Relaxed structures: Ba3GeO5

In Ba3GeO5, a fraction x of the O atoms was replaced by S. Every composition used one cell of 9 atoms with 5 of these sites, and the atoms and the lattice relaxed.

Ba3GeO5 (P-43m), relaxed in mBEEF (VASP):
{"group": "P-43m", "cell": {"a": 5.589}, "sites": [["Ba", "3c", 0, 0.5, 0.5], ["Ge", "1a", 0, 0, 0], ["O", "1b", 0.5, 0.5, 0.5], ["O", "4e", 0.1819, 0.1819, 0.1819]]}

Ba3GeO5 (P-43m), relaxed in PBEsol+D3 (SIESTA):
{"group": "P-43m", "cell": {"a": 5.523}, "sites": [["Ba", "3c", 0, 0.5, 0.5], ["Ge", "1a", 0, 0, 0], ["O", "1b", 0.5, 0.5, 0.5], ["O", "4e", 0.1867, 0.1867, 0.1867]]}

Ba3GeS2O3 (R3m), unstable to distortion according to a learned potential, relaxed in PBEsol (our DFT code):
{"group": "R3m", "cell": {"a": 8.235, "c": 10.783}, "sites": [["Ba", "9b", 0.1762, 0.3524, 0.3529], ["Ge", "3a", 0, 0, 0.9778], ["O", "9b", 0.2141, 0.4281, 0.5936], ["S", "3a", 0, 0, 0.1846], ["S", "3a", 0, 0, 0.4982]]}

Ba3GeS2O3 (R3m), unstable to distortion according to a learned potential, relaxed in mBEEF (VASP):
{"group": "R3m", "cell": {"a": 8.412, "c": 10.845}, "sites": [["Ba", "9b", 0.1746, 0.3492, 0.3549], ["Ge", "3a", 0, 0, 0.9761], ["O", "9b", 0.2178, 0.4355, 0.5915], ["S", "3a", 0, 0, 0.1804], ["S", "3a", 0, 0, 0.5045]]}

Ba3GeS3O2 (Cmm2), unstable to distortion according to a learned potential, relaxed in PBEsol (our DFT code):
{"group": "Cmm2", "cell": {"a": 8.256, "b": 9.187, "c": 6.04}, "sites": [["Ba", "2b", 0, 0.5, 0.0048], ["Ba", "4c", 0.25, 0.25, 0.4369], ["Ge", "2a", 0, 0, 0.0446], ["O", "4d", 0.1789, 0, 0.2085], ["S", "2b", 0, 0.5, 0.5054], ["S", "4e", 0, 0.195, 0.8272]]}

Ba3GeS3O2 (Cmm2), unstable to distortion according to a learned potential, relaxed in mBEEF (VASP):
{"group": "Cmm2", "cell": {"a": 8.521, "b": 9.287, "c": 6.095}, "sites": [["Ba", "2b", 0, 0.5, 0.996], ["Ba", "4c", 0.25, 0.25, 0.437], ["Ge", "2a", 0, 0, 0.049], ["O", "4d", 0.1722, 0, 0.2094], ["S", "2b", 0, 0.5, 0.4939], ["S", "4e", 0, 0.1913, 0.8341]]}

Ba3GeS3O2 (Cmm2), unstable to distortion according to a learned potential, relaxed in PBEsol+D3 (SIESTA):
{"group": "Cmm2", "cell": {"a": 8.194, "b": 9.187, "c": 6.054}, "sites": [["Ba", "2b", 0, 0.5, 0.0079], ["Ba", "4c", 0.25, 0.25, 0.4374], ["Ge", "2a", 0, 0, 0.0424], ["O", "4d", 0.1821, 0, 0.2087], ["S", "2b", 0, 0.5, 0.5093], ["S", "4e", 0, 0.1968, 0.8241]]}

Ba3GeS4O (R3m), relaxed in PBEsol (our DFT code):
{"group": "R3m", "cell": {"a": 9.235, "c": 10.135}, "sites": [["Ba", "9b", 0.0288, 0.5144, 0.9757], ["Ge", "3a", 0, 0, 0.0179], ["O", "3a", 0, 0, 0.1938], ["S", "3a", 0, 0, 0.5047], ["S", "9b", 0.2013, 0.4027, 0.6188]]}

Ba3GeS4O (R3m), relaxed in mBEEF (VASP):
{"group": "R3m", "cell": {"a": 9.331, "c": 10.531}, "sites": [["Ba", "9b", 0.0265, 0.5133, 0.9763], ["Ge", "3a", 0, 0, 0.0217], ["O", "3a", 0, 0, 0.1894], ["S", "3a", 0, 0, 0.497], ["S", "9b", 0.2047, 0.4093, 0.621]]}

Ba3GeS5 (P-43m), relaxed in PBEsol (our DFT code):
{"group": "P-43m", "cell": {"a": 6.54}, "sites": [["Ba", "3c", 0, 0.5, 0.5], ["Ge", "1a", 0, 0, 0], ["S", "1b", 0.5, 0.5, 0.5], ["S", "4e", 0.196, 0.196, 0.196]]}

Ba3GeS5 (P-43m), relaxed in mBEEF (VASP):
{"group": "P-43m", "cell": {"a": 6.631}, "sites": [["Ba", "3c", 0, 0.5, 0.5], ["Ge", "1a", 0, 0, 0], ["S", "1b", 0.5, 0.5, 0.5], ["S", "4e", 0.1915, 0.1915, 0.1915]]}

Ba3GeS5 (P-43m), relaxed in PBEsol+D3 (SIESTA):
{"group": "P-43m", "cell": {"a": 6.535}, "sites": [["Ba", "3c", 0, 0.5, 0.5], ["Ge", "1a", 0, 0, 0], ["S", "1b", 0.5, 0.5, 0.5], ["S", "4e", 0.1981, 0.1981, 0.1981]]}
